Relaxed structures: WN2

In WN2, a fraction x of the W atoms was replaced by Mo. Every composition used one cell of 9 atoms with 3 of these sites, and the atoms and the lattice relaxed.

WN2 (P6422), relaxed in optB88-vdW (VASP):
{"group": "P6_422", "cell": {"a": 5.846, "c": 6.452}, "sites": [["N", "6j", 0.2104, 0.4208, 0.5], ["W", "3c", 0, 0.5, "1/3"]]}

WN2 (P6422), relaxed in BEEF-vdW (VASP):
{"group": "P6_422", "cell": {"a": 5.852, "c": 6.459}, "sites": [["N", "6j", 0.2111, 0.4221, 0.5], ["W", "3c", 0, 0.5, "1/3"]]}

MoW2N6 (C222), relaxed in PBEsol (our DFT code):
{"group": "C222", "cell": {"a": 5.817, "b": 10.043, "c": 6.39}, "sites": [["Mo", "2b", 0, 0.5, 0], ["N", "4h", 0, 0.2111, 0.5], ["N", "8l", 0.1815, 0.3943, 0.834], ["W", "4k", 0.25, 0.25, 0.6668]]}

MoW2N6 (C222), relaxed in optB88-vdW (VASP):
{"group": "C222", "cell": {"a": 5.845, "b": 10.089, "c": 6.436}, "sites": [["Mo", "2b", 0, 0.5, 0], ["N", "4h", 0, 0.2095, 0.5], ["N", "8l", 0.1831, 0.3951, 0.8341], ["W", "4k", 0.25, 0.25, 0.6669]]}

MoW2N6 (C222), relaxed in BEEF-vdW (VASP):
{"group": "C222", "cell": {"a": 5.851, "b": 10.103, "c": 6.444}, "sites": [["Mo", "2b", 0, 0.5, 0], ["N", "4h", 0, 0.2102, 0.5], ["N", "8l", 0.1822, 0.3947, 0.8341], ["W", "4k", 0.25, 0.25, 0.6669]]}

MoW2N6 (C222), relaxed in r2SCAN+D3(BJ) (our DFT code):
{"group": "C222", "cell": {"a": 5.791, "b": 10.008, "c": 6.373}, "sites": [["Mo", "2b", 0, 0.5, 0], ["N", "4h", 0, 0.2099, 0.5], ["N", "8l", 0.1836, 0.3949, 0.8338], ["W", "4k", 0.25, 0.25, 0.6668]]}

Mo2WN6 (C222), relaxed in PBEsol (our DFT code):
{"group": "C222", "cell": {"a": 5.788, "b": 10.061, "c": 6.379}, "sites": [["Mo", "4k", 0.25, 0.25, 0.1665], ["N", "4g", 0, 0.2125, 0], ["N", "8l", 0.1832, 0.3939, 0.3327], ["W", "2c", 0, 0.5, 0.5]]}

Mo2WN6 (C222), relaxed in BEEF-vdW (VASP):
{"group": "C222", "cell": {"a": 5.822, "b": 10.118, "c": 6.429}, "sites": [["Mo", "4k", 0.25, 0.25, 0.1664], ["N", "4g", 0, 0.2121, 0], ["N", "8l", 0.1845, 0.3942, 0.3326], ["W", "2c", 0, 0.5, 0.5]]}

MoN2 (P6422), relaxed in r2SCAN (our DFT code):
{"group": "P6_422", "cell": {"a": 5.788, "c": 6.365}, "sites": [["Mo", "3c", 0, 0.5, "1/3"], ["N", "6j", 0.2112, 0.4223, 0.5]]}

MoN2 (P6422), relaxed in PBEsol (our DFT code):
{"group": "P6_422", "cell": {"a": 5.79, "c": 6.367}, "sites": [["Mo", "3c", 0, 0.5, "1/3"], ["N", "6j", 0.2118, 0.4236, 0.5]]}

MoN2 (P6422), relaxed in optB88-vdW (VASP):
{"group": "P6_422", "cell": {"a": 5.812, "c": 6.407}, "sites": [["Mo", "3c", 0, 0.5, "1/3"], ["N", "6j", 0.2105, 0.421, 0.5]]}

MoN2 (P6422), relaxed in BEEF-vdW (VASP):
{"group": "P6_422", "cell": {"a": 5.821, "c": 6.414}, "sites": [["Mo", "3c", 0, 0.5, "1/3"], ["N", "6j", 0.2112, 0.4223, 0.5]]}

MoN2 (P6422), relaxed in r2SCAN+D3(BJ) (our DFT code):
{"group": "P6_422", "cell": {"a": 5.769, "c": 6.353}, "sites": [["Mo", "3c", 0, 0.5, "1/3"], ["N", "6j", 0.2103, 0.4206, 0.5]]}
